Relaxed structures: MgBr2

In MgBr2, a fraction x of the Br atoms was replaced by Cl. Every composition used one cell of 6 atoms with 4 of these sites, and the atoms and the lattice relaxed.

MgBr2 (C2/m), relaxed in PBE+D3(BJ) (VASP):
{"group": "C2/m", "cell": {"a": 6.606, "b": 3.814, "c": 6.264, "beta": 90.03}, "sites": [["Br", "4i", 0.1665, 0.5, 0.7589], ["Mg", "2a", 0, 0, 0]]}

Mg2BrCl3 (Cm), relaxed in PBE+D3(BJ) (VASP):
{"group": "Cm", "cell": {"a": 13.556, "b": 3.67, "c": 6.343, "beta": 117.84}, "sites": [["Br", "2a", 0.3724, 0, 0.7059], ["Cl", "2a", 0.1156, 0, 0.7836], ["Cl", "2a", 0.1165, 0.5, 0.2814], ["Cl", "2a", 0.3895, 0.5, 0.2231], ["Mg", "2a", 0.0029, 0.5, 0.5003], ["Mg", "2a", 0.0031, 0, 0.0057]]}
